LiLaHfTiO6 (F-43m)

LiLaHfTiO6 was modelled from NaLaHfTiO6 (F-43m) by replacing Na by Li.

We optimised the atoms and lattice with plane-wave r2SCAN in VASP, keeping the symmetry. We then ran the hybrid HSE06 (VASP) on the result. For comparison we relaxed it with PBE (Quantum ESPRESSO) and the machine-learned potential MACE-MPA-0.

Computing times, on virtual CPUs of a shared server
Method | k-points | One run
r2SCAN (VASP) | 6×6×6 | not given
PBE (Quantum ESPRESSO) | 6×6×6 | 2.8 min on 4 CPUs
LAK (VASP) | 6×6×6 | not given
HSE06 (VASP) | 3×3×3 | not given
MACE-MPA-0 | n/a | under 1 s on 1 CPU
One run is the wall time to compute the 10-atom cell from scratch, at fixed geometry with those k-points, plus any analysis of its bands, orbitals and charges, which differs between methods.

A machine-learned potential finds that this structure, once disturbed, distorts and gains at least 109 meV per atom.

{"space_group": "F-43m (No. 216)", "abc_angstrom": [7.931, 7.931, 7.931], "angles": [90, 90, 90], "sites": [["O", "24f", 0, 0, 0.2561], ["Li", "4d", 0.25, 0.25, 0.75], ["Ti", "4b", 0, 0, 0.5], ["La", "4c", 0.25, 0.25, 0.25], ["Hf", "4a", 0, 0, 0]]}

Hf has 6 O at 2.03 Å; Ti has 6 O at 1.93 Å.

Property | Method and value
Band gap (eV) | r2SCAN gives 2.92, HSE06 gives 3.94, PBE gives 2.45
Formation energy (eV/atom) | r2SCAN gives −3.382, PBE gives −3.042, MACE-MPA-0 gives −3.209
Volume per atom (Å³) | r2SCAN gives 12.47, PBE gives 12.77, MACE-MPA-0 gives 12.72

In r2SCAN the gap is direct; the valence edge is mainly O p; the conduction edge is mainly Ti d.

At 0 K, MACE-MPA-0 finds it unstable, with imaginary vibration at the zone centre (down to 225i cm⁻¹).